Relaxed structures: Cd3Hg2S5

A uniaxial stress strained Cd3Hg2S5 along [0001]. Positive strain is tensile. Indices refer to the conventional cell of the ordered crystal (R3m). On the cubic axes of the simpler crystal in which Cd and Hg aren't told apart, [0001] is of the type <111>. The atoms and the rest of the lattice relaxed, so that the only stress is the imposed one.

Cd3Hg2S5 (R3m), relaxed in HSE06 (our DFT code):
{"group": "R3m", "cell": {"a": 4.174, "c": 51.066}, "sites": [["Cd", "3a", 0, 0, 0.0004], ["Cd", "3a", 0, 0, 0.4001], ["Cd", "3a", 0, 0, 0.7998], ["Hg", "3a", 0, 0, 0.1997], ["Hg", "3a", 0, 0, 0.6002], ["S", "3a", 0, 0, 0.1495], ["S", "3a", 0, 0, 0.3501], ["S", "3a", 0, 0, 0.55], ["S", "3a", 0, 0, 0.7498], ["S", "3a", 0, 0, 0.9504]]}

Cd3Hg2S5 (R3m), relaxed in r2SCAN+D3(BJ) (our DFT code):
{"group": "R3m", "cell": {"a": 4.151, "c": 50.767}, "sites": [["Cd", "3a", 0, 0, 0.0005], ["Cd", "3a", 0, 0, 0.4001], ["Cd", "3a", 0, 0, 0.7997], ["Hg", "3a", 0, 0, 0.1996], ["Hg", "3a", 0, 0, 0.6002], ["S", "3a", 0, 0, 0.1492], ["S", "3a", 0, 0, 0.3502], ["S", "3a", 0, 0, 0.55], ["S", "3a", 0, 0, 0.7498], ["S", "3a", 0, 0, 0.9507]]}

Cd3Hg2S5 (R3m), relaxed in MS0 (VASP):
{"group": "R3m", "cell": {"a": 4.181, "c": 51.128}, "sites": [["Cd", "3a", 0, 0, 0.2001], ["Cd", "3a", 0, 0, 0.6001], ["Cd", "3a", 0, 0, 0.9998], ["Hg", "3a", 0, 0, 0.3997], ["Hg", "3a", 0, 0, 0.8002], ["S", "3a", 0, 0, 0.0497], ["S", "3a", 0, 0, 0.2502], ["S", "3a", 0, 0, 0.4498], ["S", "3a", 0, 0, 0.65], ["S", "3a", 0, 0, 0.8504]]}

Cd3Hg2S5 (R3m), relaxed in CAM-B3LYP (our DFT code):
{"group": "R3m", "cell": {"a": 4.181, "c": 51.199}, "sites": [["Cd", "3a", 0, 0, 0.0005], ["Cd", "3a", 0, 0, 0.4001], ["Cd", "3a", 0, 0, 0.7998], ["Hg", "3a", 0, 0, 0.1996], ["Hg", "3a", 0, 0, 0.6002], ["S", "3a", 0, 0, 0.1494], ["S", "3a", 0, 0, 0.3502], ["S", "3a", 0, 0, 0.55], ["S", "3a", 0, 0, 0.7498], ["S", "3a", 0, 0, 0.9506]]}

Cd3Hg2S5 (R3m), relaxed in PBEsol+D3 (SIESTA):
{"group": "R3m", "cell": {"a": 4.111, "c": 50.203}, "sites": [["Cd", "3a", 0, 0, 0.2003], ["Cd", "3a", 0, 0, 0.5999], ["Cd", "3a", 0, 0, 0.9995], ["Hg", "3a", 0, 0, 0.3996], ["Hg", "3a", 0, 0, 0.8004], ["S", "3a", 0, 0, 0.0494], ["S", "3a", 0, 0, 0.2503], ["S", "3a", 0, 0, 0.4499], ["S", "3a", 0, 0, 0.6499], ["S", "3a", 0, 0, 0.8509]]}

Cd3Hg2S5 (R3m), -1% uniaxial strain along [0001], relaxed in HSE06 (our DFT code):
{"group": "R3m", "cell": {"a": 4.186, "c": 50.556}, "sites": [["Cd", "3a", 0, 0, 0.0006], ["Cd", "3a", 0, 0, 0.4002], ["Cd", "3a", 0, 0, 0.8], ["Hg", "3a", 0, 0, 0.1999], ["Hg", "3a", 0, 0, 0.6004], ["S", "3a", 0, 0, 0.1493], ["S", "3a", 0, 0, 0.3499], ["S", "3a", 0, 0, 0.5498], ["S", "3a", 0, 0, 0.7496], ["S", "3a", 0, 0, 0.9502]]}

Cd3Hg2S5 (R3m), -1% uniaxial strain along [0001], relaxed in PBEsol (our DFT code):
{"group": "R3m", "cell": {"a": 4.148, "c": 50.059}, "sites": [["Cd", "3a", 0, 0, 0.2001], ["Cd", "3a", 0, 0, 0.5998], ["Cd", "3a", 0, 0, 0.9993], ["Hg", "3a", 0, 0, 0.3995], ["Hg", "3a", 0, 0, 0.8002], ["S", "3a", 0, 0, 0.0496], ["S", "3a", 0, 0, 0.2505], ["S", "3a", 0, 0, 0.4501], ["S", "3a", 0, 0, 0.6501], ["S", "3a", 0, 0, 0.851]]}

Cd3Hg2S5 (R3m), -1% uniaxial strain along [0001], relaxed in r2SCAN (our DFT code):
{"group": "R3m", "cell": {"a": 4.185, "c": 50.522}, "sites": [["Cd", "3a", 0, 0, 0.0007], ["Cd", "3a", 0, 0, 0.4003], ["Cd", "3a", 0, 0, 0.7999], ["Hg", "3a", 0, 0, 0.1998], ["Hg", "3a", 0, 0, 0.6005], ["S", "3a", 0, 0, 0.149], ["S", "3a", 0, 0, 0.3499], ["S", "3a", 0, 0, 0.5498], ["S", "3a", 0, 0, 0.7496], ["S", "3a", 0, 0, 0.9504]]}

Cd3Hg2S5 (R3m), -1% uniaxial strain along [0001], relaxed in r2SCAN+D3(BJ) (our DFT code):
{"group": "R3m", "cell": {"a": 4.165, "c": 50.26}, "sites": [["Cd", "3a", 0, 0, 0.0008], ["Cd", "3a", 0, 0, 0.4003], ["Cd", "3a", 0, 0, 0.7999], ["Hg", "3a", 0, 0, 0.1998], ["Hg", "3a", 0, 0, 0.6005], ["S", "3a", 0, 0, 0.149], ["S", "3a", 0, 0, 0.3499], ["S", "3a", 0, 0, 0.5498], ["S", "3a", 0, 0, 0.7495], ["S", "3a", 0, 0, 0.9504]]}

Cd3Hg2S5 (R3m), -1% uniaxial strain along [0001], relaxed in MS0 (VASP):
{"group": "R3m", "cell": {"a": 4.193, "c": 50.62}, "sites": [["Cd", "3a", 0, 0, 0.2], ["Cd", "3a", 0, 0, 0.5999], ["Cd", "3a", 0, 0, 0.9995], ["Hg", "3a", 0, 0, 0.3995], ["Hg", "3a", 0, 0, 0.8], ["S", "3a", 0, 0, 0.0498], ["S", "3a", 0, 0, 0.2504], ["S", "3a", 0, 0, 0.4501], ["S", "3a", 0, 0, 0.6502], ["S", "3a", 0, 0, 0.8506]]}

Cd3Hg2S5 (R3m), -1% uniaxial strain along [0001], relaxed in CAM-B3LYP (our DFT code):
{"group": "R3m", "cell": {"a": 4.193, "c": 50.687}, "sites": [["Cd", "3a", 0, 0, 0.0007], ["Cd", "3a", 0, 0, 0.4002], ["Cd", "3a", 0, 0, 0.7999], ["Hg", "3a", 0, 0, 0.1998], ["Hg", "3a", 0, 0, 0.6004], ["S", "3a", 0, 0, 0.1492], ["S", "3a", 0, 0, 0.35], ["S", "3a", 0, 0, 0.5498], ["S", "3a", 0, 0, 0.7496], ["S", "3a", 0, 0, 0.9504]]}

Cd3Hg2S5 (R3m), -1% uniaxial strain along [0001], relaxed in PBEsol+D3 (SIESTA):
{"group": "R3m", "cell": {"a": 4.125, "c": 49.704}, "sites": [["Cd", "3a", 0, 0, 0.2], ["Cd", "3a", 0, 0, 0.5997], ["Cd", "3a", 0, 0, 0.9993], ["Hg", "3a", 0, 0, 0.3993], ["Hg", "3a", 0, 0, 0.8001], ["S", "3a", 0, 0, 0.0496], ["S", "3a", 0, 0, 0.2505], ["S", "3a", 0, 0, 0.4501], ["S", "3a", 0, 0, 0.6501], ["S", "3a", 0, 0, 0.8511]]}

Cd3Hg2S5 (R3m), -2% uniaxial strain along [0001], relaxed in HSE06 (our DFT code):
{"group": "R3m", "cell": {"a": 4.199, "c": 50.045}, "sites": [["Cd", "3a", 0, 0, 0.0008], ["Cd", "3a", 0, 0, 0.4004], ["Cd", "3a", 0, 0, 0.8002], ["Hg", "3a", 0, 0, 0.2001], ["Hg", "3a", 0, 0, 0.6007], ["S", "3a", 0, 0, 0.149], ["S", "3a", 0, 0, 0.3497], ["S", "3a", 0, 0, 0.5496], ["S", "3a", 0, 0, 0.7494], ["S", "3a", 0, 0, 0.95]]}

Cd3Hg2S5 (R3m), -2% uniaxial strain along [0001], relaxed in PBEsol (our DFT code):
{"group": "R3m", "cell": {"a": 4.161, "c": 49.553}, "sites": [["Cd", "3a", 0, 0, 0.1999], ["Cd", "3a", 0, 0, 0.5996], ["Cd", "3a", 0, 0, 0.9991], ["Hg", "3a", 0, 0, 0.3992], ["Hg", "3a", 0, 0, 0.7999], ["S", "3a", 0, 0, 0.0498], ["S", "3a", 0, 0, 0.2507], ["S", "3a", 0, 0, 0.4503], ["S", "3a", 0, 0, 0.6503], ["S", "3a", 0, 0, 0.8512]]}

Cd3Hg2S5 (R3m), -2% uniaxial strain along [0001], relaxed in r2SCAN (our DFT code):
{"group": "R3m", "cell": {"a": 4.199, "c": 50.012}, "sites": [["Cd", "3a", 0, 0, 0.1999], ["Cd", "3a", 0, 0, 0.5995], ["Cd", "3a", 0, 0, 0.9991], ["Hg", "3a", 0, 0, 0.3992], ["Hg", "3a", 0, 0, 0.7999], ["S", "3a", 0, 0, 0.0498], ["S", "3a", 0, 0, 0.2507], ["S", "3a", 0, 0, 0.4504], ["S", "3a", 0, 0, 0.6503], ["S", "3a", 0, 0, 0.8512]]}

Cd3Hg2S5 (R3m), -2% uniaxial strain along [0001], relaxed in r2SCAN+D3(BJ) (our DFT code):
{"group": "R3m", "cell": {"a": 4.178, "c": 49.753}, "sites": [["Cd", "3a", 0, 0, 0.001], ["Cd", "3a", 0, 0, 0.4005], ["Cd", "3a", 0, 0, 0.8001], ["Hg", "3a", 0, 0, 0.2001], ["Hg", "3a", 0, 0, 0.6008], ["S", "3a", 0, 0, 0.1488], ["S", "3a", 0, 0, 0.3497], ["S", "3a", 0, 0, 0.5496], ["S", "3a", 0, 0, 0.7493], ["S", "3a", 0, 0, 0.9502]]}

Cd3Hg2S5 (R3m), -2% uniaxial strain along [0001], relaxed in MS0 (VASP):
{"group": "R3m", "cell": {"a": 4.206, "c": 50.108}, "sites": [["Cd", "3a", 0, 0, 0.1998], ["Cd", "3a", 0, 0, 0.5997], ["Cd", "3a", 0, 0, 0.9992], ["Hg", "3a", 0, 0, 0.3992], ["Hg", "3a", 0, 0, 0.7998], ["S", "3a", 0, 0, 0.0501], ["S", "3a", 0, 0, 0.2506], ["S", "3a", 0, 0, 0.4503], ["S", "3a", 0, 0, 0.6504], ["S", "3a", 0, 0, 0.8509]]}

Cd3Hg2S5 (R3m), -2% uniaxial strain along [0001], relaxed in CAM-B3LYP (our DFT code):
{"group": "R3m", "cell": {"a": 4.205, "c": 50.175}, "sites": [["Cd", "3a", 0, 0, 0.1999], ["Cd", "3a", 0, 0, 0.5996], ["Cd", "3a", 0, 0, 0.9991], ["Hg", "3a", 0, 0, 0.3993], ["Hg", "3a", 0, 0, 0.8], ["S", "3a", 0, 0, 0.0498], ["S", "3a", 0, 0, 0.2506], ["S", "3a", 0, 0, 0.4504], ["S", "3a", 0, 0, 0.6503], ["S", "3a", 0, 0, 0.8511]]}

Cd3Hg2S5 (R3m), -2% uniaxial strain along [0001], relaxed in PBEsol+D3 (SIESTA):
{"group": "R3m", "cell": {"a": 4.14, "c": 49.202}, "sites": [["Cd", "3a", 0, 0, 0.1998], ["Cd", "3a", 0, 0, 0.5994], ["Cd", "3a", 0, 0, 0.9991], ["Hg", "3a", 0, 0, 0.3991], ["Hg", "3a", 0, 0, 0.7999], ["S", "3a", 0, 0, 0.0499], ["S", "3a", 0, 0, 0.2507], ["S", "3a", 0, 0, 0.4504], ["S", "3a", 0, 0, 0.6504], ["S", "3a", 0, 0, 0.8514]]}

Cd3Hg2S5 (R3m), -3% uniaxial strain along [0001], relaxed in HSE06 (our DFT code):
{"group": "R3m", "cell": {"a": 4.211, "c": 49.534}, "sites": [["Cd", "3a", 0, 0, 0.001], ["Cd", "3a", 0, 0, 0.4006], ["Cd", "3a", 0, 0, 0.8004], ["Hg", "3a", 0, 0, 0.2004], ["Hg", "3a", 0, 0, 0.601], ["S", "3a", 0, 0, 0.1488], ["S", "3a", 0, 0, 0.3495], ["S", "3a", 0, 0, 0.5494], ["S", "3a", 0, 0, 0.7492], ["S", "3a", 0, 0, 0.9498]]}

Cd3Hg2S5 (R3m), -3% uniaxial strain along [0001], relaxed in PBEsol (our DFT code):
{"group": "R3m", "cell": {"a": 4.175, "c": 49.047}, "sites": [["Cd", "3a", 0, 0, 0.1997], ["Cd", "3a", 0, 0, 0.5994], ["Cd", "3a", 0, 0, 0.9988], ["Hg", "3a", 0, 0, 0.3989], ["Hg", "3a", 0, 0, 0.7997], ["S", "3a", 0, 0, 0.05], ["S", "3a", 0, 0, 0.251], ["S", "3a", 0, 0, 0.4506], ["S", "3a", 0, 0, 0.6506], ["S", "3a", 0, 0, 0.8514]]}

Cd3Hg2S5 (R3m), -3% uniaxial strain along [0001], relaxed in r2SCAN (our DFT code):
{"group": "R3m", "cell": {"a": 4.212, "c": 49.502}, "sites": [["Cd", "3a", 0, 0, 0.0012], ["Cd", "3a", 0, 0, 0.4007], ["Cd", "3a", 0, 0, 0.8003], ["Hg", "3a", 0, 0, 0.2003], ["Hg", "3a", 0, 0, 0.6011], ["S", "3a", 0, 0, 0.1485], ["S", "3a", 0, 0, 0.3494], ["S", "3a", 0, 0, 0.5494], ["S", "3a", 0, 0, 0.7491], ["S", "3a", 0, 0, 0.95]]}

Cd3Hg2S5 (R3m), -3% uniaxial strain along [0001], relaxed in r2SCAN+D3(BJ) (our DFT code):
{"group": "R3m", "cell": {"a": 4.192, "c": 49.245}, "sites": [["Cd", "3a", 0, 0, 0.0012], ["Cd", "3a", 0, 0, 0.4007], ["Cd", "3a", 0, 0, 0.8004], ["Hg", "3a", 0, 0, 0.2004], ["Hg", "3a", 0, 0, 0.6011], ["S", "3a", 0, 0, 0.1485], ["S", "3a", 0, 0, 0.3494], ["S", "3a", 0, 0, 0.5494], ["S", "3a", 0, 0, 0.749], ["S", "3a", 0, 0, 0.9499]]}

Cd3Hg2S5 (R3m), -3% uniaxial strain along [0001], relaxed in MS0 (VASP):
{"group": "R3m", "cell": {"a": 4.218, "c": 49.597}, "sites": [["Cd", "3a", 0, 0, 0.0009], ["Cd", "3a", 0, 0, 0.4006], ["Cd", "3a", 0, 0, 0.8004], ["Hg", "3a", 0, 0, 0.2005], ["Hg", "3a", 0, 0, 0.601], ["S", "3a", 0, 0, 0.1489], ["S", "3a", 0, 0, 0.3494], ["S", "3a", 0, 0, 0.5495], ["S", "3a", 0, 0, 0.7492], ["S", "3a", 0, 0, 0.9497]]}

Cd3Hg2S5 (R3m), -3% uniaxial strain along [0001], relaxed in CAM-B3LYP (our DFT code):
{"group": "R3m", "cell": {"a": 4.218, "c": 49.663}, "sites": [["Cd", "3a", 0, 0, 0.0011], ["Cd", "3a", 0, 0, 0.4006], ["Cd", "3a", 0, 0, 0.8003], ["Hg", "3a", 0, 0, 0.2003], ["Hg", "3a", 0, 0, 0.601], ["S", "3a", 0, 0, 0.1487], ["S", "3a", 0, 0, 0.3495], ["S", "3a", 0, 0, 0.5494], ["S", "3a", 0, 0, 0.7492], ["S", "3a", 0, 0, 0.95]]}

Cd3Hg2S5 (R3m), -3% uniaxial strain along [0001], relaxed in PBEsol+D3 (SIESTA):
{"group": "R3m", "cell": {"a": 4.155, "c": 48.7}, "sites": [["Cd", "3a", 0, 0, 0.0011], ["Cd", "3a", 0, 0, 0.4008], ["Cd", "3a", 0, 0, 0.8005], ["Hg", "3a", 0, 0, 0.2004], ["Hg", "3a", 0, 0, 0.6012], ["S", "3a", 0, 0, 0.1484], ["S", "3a", 0, 0, 0.3494], ["S", "3a", 0, 0, 0.5494], ["S", "3a", 0, 0, 0.749], ["S", "3a", 0, 0, 0.9498]]}

Cd3Hg2S5 (R3m), -3% uniaxial strain along [0001], other dimensions held, relaxed in HSE06 (our DFT code):
{"group": "R3m", "cell": {"a": 4.174, "c": 49.534}, "sites": [["Cd", "3a", 0, 0, 0.0009], ["Cd", "3a", 0, 0, 0.4005], ["Cd", "3a", 0, 0, 0.8003], ["Hg", "3a", 0, 0, 0.2002], ["Hg", "3a", 0, 0, 0.6008], ["S", "3a", 0, 0, 0.1489], ["S", "3a", 0, 0, 0.3496], ["S", "3a", 0, 0, 0.5495], ["S", "3a", 0, 0, 0.7493], ["S", "3a", 0, 0, 0.95]]}

Cd3Hg2S5 (R3m), -3% uniaxial strain along [0001], other dimensions held, relaxed in PBEsol (our DFT code):
{"group": "R3m", "cell": {"a": 4.135, "c": 49.047}, "sites": [["Cd", "3a", 0, 0, 0.1998], ["Cd", "3a", 0, 0, 0.5995], ["Cd", "3a", 0, 0, 0.9989], ["Hg", "3a", 0, 0, 0.399], ["Hg", "3a", 0, 0, 0.7998], ["S", "3a", 0, 0, 0.0499], ["S", "3a", 0, 0, 0.2508], ["S", "3a", 0, 0, 0.4504], ["S", "3a", 0, 0, 0.6504], ["S", "3a", 0, 0, 0.8513]]}

Cd3Hg2S5 (R3m), -3% uniaxial strain along [0001], other dimensions held, relaxed in r2SCAN (our DFT code):
{"group": "R3m", "cell": {"a": 4.172, "c": 49.502}, "sites": [["Cd", "3a", 0, 0, 0.1998], ["Cd", "3a", 0, 0, 0.5995], ["Cd", "3a", 0, 0, 0.9989], ["Hg", "3a", 0, 0, 0.3991], ["Hg", "3a", 0, 0, 0.7998], ["S", "3a", 0, 0, 0.0499], ["S", "3a", 0, 0, 0.2508], ["S", "3a", 0, 0, 0.4505], ["S", "3a", 0, 0, 0.6504], ["S", "3a", 0, 0, 0.8513]]}

Cd3Hg2S5 (R3m), -3% uniaxial strain along [0001], other dimensions held, relaxed in r2SCAN+D3(BJ) (our DFT code):
{"group": "R3m", "cell": {"a": 4.151, "c": 49.245}, "sites": [["Cd", "3a", 0, 0, 0.0011], ["Cd", "3a", 0, 0, 0.4006], ["Cd", "3a", 0, 0, 0.8002], ["Hg", "3a", 0, 0, 0.2002], ["Hg", "3a", 0, 0, 0.6009], ["S", "3a", 0, 0, 0.1486], ["S", "3a", 0, 0, 0.3496], ["S", "3a", 0, 0, 0.5495], ["S", "3a", 0, 0, 0.7492], ["S", "3a", 0, 0, 0.9501]]}

Cd3Hg2S5 (R3m), -3% uniaxial strain along [0001], other dimensions held, relaxed in MS0 (VASP):
{"group": "R3m", "cell": {"a": 4.181, "c": 49.597}, "sites": [["Cd", "3a", 0, 0, 0.1996], ["Cd", "3a", 0, 0, 0.5995], ["Cd", "3a", 0, 0, 0.9992], ["Hg", "3a", 0, 0, 0.3991], ["Hg", "3a", 0, 0, 0.7996], ["S", "3a", 0, 0, 0.0502], ["S", "3a", 0, 0, 0.2507], ["S", "3a", 0, 0, 0.4504], ["S", "3a", 0, 0, 0.6505], ["S", "3a", 0, 0, 0.851]]}

Cd3Hg2S5 (R3m), -3% uniaxial strain along [0001], other dimensions held, relaxed in CAM-B3LYP (our DFT code):
{"group": "R3m", "cell": {"a": 4.181, "c": 49.663}, "sites": [["Cd", "3a", 0, 0, 0.001], ["Cd", "3a", 0, 0, 0.4005], ["Cd", "3a", 0, 0, 0.8002], ["Hg", "3a", 0, 0, 0.2001], ["Hg", "3a", 0, 0, 0.6008], ["S", "3a", 0, 0, 0.1488], ["S", "3a", 0, 0, 0.3496], ["S", "3a", 0, 0, 0.5495], ["S", "3a", 0, 0, 0.7493], ["S", "3a", 0, 0, 0.9501]]}

Cd3Hg2S5 (R3m), -3% uniaxial strain along [0001], other dimensions held, relaxed in PBEsol+D3 (SIESTA):
{"group": "R3m", "cell": {"a": 4.111, "c": 48.7}, "sites": [["Cd", "3a", 0, 0, 0.1997], ["Cd", "3a", 0, 0, 0.5994], ["Cd", "3a", 0, 0, 0.999], ["Hg", "3a", 0, 0, 0.399], ["Hg", "3a", 0, 0, 0.7998], ["S", "3a", 0, 0, 0.0499], ["S", "3a", 0, 0, 0.2508], ["S", "3a", 0, 0, 0.4505], ["S", "3a", 0, 0, 0.6505], ["S", "3a", 0, 0, 0.8515]]}
